Relaxed structures: TaNbAsP

Biaxial strain was applied to TaNbAsP in the (100) plane. Positive strain is tensile. Indices refer to the conventional cell of the ordered crystal (Imm2). The atoms and the rest of the lattice relaxed, so that the only stress is the imposed one.

TaNbAsP (Imm2), -0.8% biaxial strain in the (100) plane, relaxed in PBEsol (VASP):
{"group": "Imm2", "cell": {"a": 3.368, "b": 3.378, "c": 11.349}, "sites": [["As", "2a", 0, 0, 0.0824], ["Nb", "2a", 0, 0, 0.4959], ["P", "2b", 0, 0.5, 0.8323], ["Ta", "2b", 0, 0.5, 0.2554]]}

TaNbAsP (Imm2), -1.6% biaxial strain in the (100) plane, relaxed in PBEsol (VASP):
{"group": "Imm2", "cell": {"a": 3.35, "b": 3.392, "c": 11.258}, "sites": [["As", "2b", 0, 0.5, 0.9181], ["Nb", "2b", 0, 0.5, 0.5041], ["P", "2a", 0, 0, 0.6676], ["Ta", "2a", 0, 0, 0.2442]]}

TaNbAsP (Imm2), -2.4% biaxial strain in the (100) plane, relaxed in PBEsol (VASP):
{"group": "Imm2", "cell": {"a": 3.323, "b": 3.418, "c": 11.166}, "sites": [["As", "2b", 0, 0.5, 0.9186], ["Nb", "2b", 0, 0.5, 0.504], ["P", "2a", 0, 0, 0.6676], ["Ta", "2a", 0, 0, 0.2438]]}

TaNbAsP (Imm2), -2.4% biaxial strain in the (100) plane, other dimensions held, relaxed in PBEsol (VASP):
{"group": "Imm2", "cell": {"a": 3.323, "b": 3.344, "c": 11.166}, "sites": [["As", "2a", 0, 0, 0.918], ["Nb", "2a", 0, 0, 0.5039], ["P", "2b", 0, 0.5, 0.6677], ["Ta", "2b", 0, 0.5, 0.2444]]}
